Relaxed structures: LiOH

Biaxial strain was applied to LiOH in the (001) plane. Positive strain is tensile. The atoms and the rest of the lattice relaxed, so that the only stress is the imposed one.

LiOH (P4/nmm), relaxed in PBE+D3(BJ) (VASP):
{"group": "P4/nmm", "origin": 2, "cell": {"a": 3.506, "c": 4.064}, "sites": [["H", "2c", 0.25, 0.25, 0.4459], ["Li", "2a", 0.25, 0.75, 0], ["O", "2c", 0.25, 0.25, 0.2073]]}

LiOH (P4/nmm), -1% biaxial strain in the (001) plane, relaxed in PBE+D3(BJ) (VASP):
{"group": "P4/nmm", "origin": 2, "cell": {"a": 3.471, "c": 4.107}, "sites": [["H", "2c", 0.25, 0.25, 0.445], ["Li", "2a", 0.25, 0.75, 0], ["O", "2c", 0.25, 0.25, 0.209]]}

LiOH (P4/nmm), +1% biaxial strain in the (001) plane, relaxed in PBE+D3(BJ) (VASP):
{"group": "P4/nmm", "origin": 2, "cell": {"a": 3.541, "c": 4.016}, "sites": [["H", "2c", 0.25, 0.25, 0.4472], ["Li", "2a", 0.25, 0.75, 0], ["O", "2c", 0.25, 0.25, 0.2057]]}

LiOH (P4/nmm), +2% biaxial strain in the (001) plane, relaxed in PBE+D3(BJ) (VASP) (doubtful):
{"group": "P4/nmm", "origin": 2, "cell": {"a": 3.576, "c": 3.961}, "sites": [["H", "2c", 0.25, 0.25, 0.4491], ["Li", "2a", 0.25, 0.75, 0], ["O", "2c", 0.25, 0.25, 0.2042]]}

LiOH (P4/nmm), +2% biaxial strain in the (001) plane, other dimensions held, relaxed in PBE+D3(BJ) (VASP):
{"group": "P4/nmm", "origin": 2, "cell": {"a": 3.576, "c": 4.064}, "sites": [["H", "2c", 0.25, 0.25, 0.4401], ["Li", "2a", 0.25, 0.75, 0], ["O", "2c", 0.25, 0.25, 0.2014]]}
